Computed properties of TaPd6Sn (P4/mmm)

TaPd6Sn was modelled from TaPt6Sn (P4/mmm) by replacing Pt by Pd.

Method
The DFT code relaxed the cell in r2SCAN, with the DFT code's soft PAW datasets, plane waves to 500 eV, Gaussian smearing of 0.1 eV. A copy was also relaxed with the hybrid HSE06, PBEsol and the machine-learned potential MACE-MPA-0.

Computing times, on virtual CPUs of a shared Intel Xeon server
Method | k-points | One run
r2SCAN | 10×10×5 | 61 s on 1 CPU
PBEsol | 10×10×5 | 66 s on 1 CPU
r2SCAN+rVV10 | 10×10×5 | 65 s on 1 CPU
HSE06 | 8×8×4 | 67 s on 6 CPUs
HISS | 8×8×4 | 65 s on 6 CPUs
MACE-MPA-0 | n/a | under 1 s on 1 CPU
One run is the wall time to compute the 8-atom cell from scratch, at fixed geometry with those k-points, plus any analysis of its bands, orbitals and charges, which differs between methods.

HSE06 tends to make a metal's bands too wide and its moments too large, so a GGA is often nearer to measurement. The density of states is a broadened average over interpolated bands, and can be 20% or more from the value at the Fermi level itself.

Structure
data_TaPd6Sn
_symmetry_space_group_name_H-M 'P4/mmm'
_symmetry_Int_Tables_number 123
_cell_length_a 3.964
_cell_length_b 3.964
_cell_length_c 7.962
_cell_angle_alpha 90
_cell_angle_beta 90
_cell_angle_gamma 90
loop_
_atom_site_label
_atom_site_fract_x
_atom_site_fract_y
_atom_site_fract_z
Sn1 0 0 0.5
Ta1 0 0 0
Pd1 0.5 0.5 0
Pd2 0.5 0.5 0.5
Pd3 0 0.5 0.2377

Stability
At 0 K, r2SCAN finds no imaginary vibration at the zone centre.

Properties
Property | Method and value
Formation energy (eV/atom) | r2SCAN gives −0.487, HSE06 gives −0.639, PBEsol gives −0.527, MACE-MPA-0 gives −0.489
Volume per atom (Å³) | r2SCAN gives 15.64, HSE06 gives 15.56, PBEsol gives 15.34, MACE-MPA-0 gives 16.08
Bulk modulus (GPa) | HSE06 gives 187, PBEsol gives 200, MACE-MPA-0 gives 167
Density of states at E_F (states/eV per atom) | r2SCAN gives 0.44, HSE06 gives 0.36, PBEsol gives 0.46
Shear modulus (GPa) | HSE06 gives 77, PBEsol gives 81, MACE-MPA-0 gives 69
Debye temperature from elasticity (K) | HSE06 gives 332, PBEsol gives 339, MACE-MPA-0 gives 316

It has no band gap in r2SCAN, and the states at the Fermi level are mainly Pd d and Ta d. It has none in HSE06 or HISS either.